Hf3Zr3In8 (Amm2)

This crystal was built from Hf3In4 (P4/mbm) by replacing 50% of the Hf by Zr in an ordered pattern.

VASP relaxed the cell in r2SCAN, with PBE PAW potentials (Zr_sv, In_d, Hf_pv), a 450 eV cutoff, Gaussian smearing of 0.1 eV. That geometry also served for vdW-DF3-opt1 (Quantum ESPRESSO). A copy was also relaxed with PBEsol (VASP) and the machine-learned potential PET-MAD-S 1.6.

Computing times, on virtual CPUs of a shared Intel Xeon server
Method | k-points | One run
r2SCAN (VASP) | 3×3×10 | not given
r2SCAN (GPAW) | 3×3×10 | 5.4 min on 8 CPUs
PBEsol (VASP) | 3×3×10 | not given
vdW-DF3-opt1 (Quantum ESPRESSO) | 3×3×10 | not given
PET-MAD-S 1.6 | n/a | under 1 s on 1 CPU
One run is the wall time to compute the 14-atom cell from scratch, at fixed geometry with those k-points, plus any analysis of its bands, orbitals and charges, which differs between methods.

vdW-DF3-opt1 is a nonlocal van der Waals functional of the third generation, whose exchange and kernel were fitted together to molecular dimers. The density of states is a broadened average over interpolated bands, and can be 20% or more from the value at the Fermi level itself.

The crystal is orthorhombic (Amm2). Its primitive cell in POSCAR format:
Hf3Zr3In8
1.0
10.2259 -0.0267 0
-0.0267 10.2259 0
0 0 3.1507
In Hf Zr
8 3 3
Direct
0.0405 0.1969 0.5
0.9469 0.7834 0.5
0.7937 0.0442 0.5
0.2038 0.9545 0.5
0.5455 0.2962 0.5
0.4558 0.7063 0.5
0.3031 0.4595 0.5
0.7166 0.5531 0.5
0.012 0.488 0.5
0.4999 0.0001 0.5
0.6839 0.8161 0
0.1912 0.6929 0
0.8071 0.3088 0
0.2999 0.2001 0

Method | Formation energy (eV/atom) | Volume per atom (Å³) | Bulk modulus (GPa) | Density of states within 0.4 eV of E_F (states/eV per atom)
r2SCAN | −0.192 | 23.53 | n/a | 0.60
PBEsol | −0.153 | 22.88 | n/a | 0.65
PET-MAD-S 1.6 | −0.194 | 23.42 | 81 | n/a
vdW-DF3-opt1 | n/a | n/a | n/a | 0.68

It has no band gap in r2SCAN, and the states at the Fermi level are mainly Zr d and Hf d.

At 0 K, PET-MAD-S 1.6 finds it unstable, with imaginary vibration in a supercell of 56 atoms (down to 37i cm⁻¹). Its r2SCAN energy of mixing from Hf3In4 and Zr3In4 in the P4/mbm structure is −10 meV/atom.